Ca2Ag (P-62m)

The starting structure is a calculated one from the Alexandria database (agm003268287).

Our DFT code relaxed the cell in r2SCAN, with our DFT code's soft PAW datasets, plane waves to 500 eV, Gaussian smearing of 0.1 eV. That geometry also served for the hybrid HSE06 (our DFT code). A copy was also relaxed with PBEsol (our DFT code) and the machine-learned potential PET-OMat-S.

Computing times, on virtual CPUs of a shared AMD EPYC server
Method | k-points | One run
r2SCAN (our DFT code) | 4×4×7 | 52 s on 1 CPU
r2SCAN (VASP) | 4×4×7 | not given
PBEsol (our DFT code) | 4×4×7 | 29 s on 1 CPU
r2SCAN+SOC (our DFT code) | 4×4×7 | 1.9 min on 2 CPUs
HSE06 (our DFT code) | 4×4×7 | 46 s on 6 CPUs
PET-OMat-S | n/a | under 1 s on 1 CPU
One run is the wall time to compute the 9-atom cell from scratch, at fixed geometry with those k-points, plus any analysis of its bands, orbitals and charges, which differs between methods.

HSE06 tends to make a metal's bands too wide and its moments too large, so a GGA is often nearer to measurement. The density of states is a broadened average over interpolated bands, and can be 20% or more from the value at the Fermi level itself.

Property | Method and value
Formation energy (eV/atom) | r2SCAN gives −0.216, PBEsol gives −0.223, PET-OMat-S gives −0.247
Volume per atom (Å³) | r2SCAN gives 30.59, PBEsol gives 29.35, PET-OMat-S gives 31.03
Bulk modulus (GPa) | PBEsol gives 32, PET-OMat-S gives 28
Density of states at E_F (states/eV per atom) | r2SCAN gives 0.63, HSE06 gives 0.48, PBEsol gives 0.71
Shear modulus (GPa) | PET-OMat-S gives 12
Debye temperature from elasticity (K) | PET-OMat-S gives 203
Highest phonon at Γ (cm⁻¹) | PBEsol gives 205, PET-OMat-S gives 194

It has no band gap in r2SCAN. It has none in HSE06 either. With 6×6×9 k-points in place of 4×4×7, r2SCAN gives a density of states at E_F of 0.72 states/eV per atom.

At 0 K, PBEsol finds no imaginary vibration at the zone centre.

The crystal is hexagonal (P-62m). Its primitive cell in extended XYZ format, in Å:
9
Lattice="8.2553 0 0 -4.1276 7.1493 0 0 0 4.6647" pbc="T T T"
Ca 3.368 0 0
Ca 2.444 4.233 0
Ca -1.684 2.917 0
Ca 6.13 0 2.332
Ca 1.063 1.84 2.332
Ca -3.065 5.309 2.332
Ag 0 0 0
Ag 0 4.766 2.332
Ag 4.128 2.383 2.332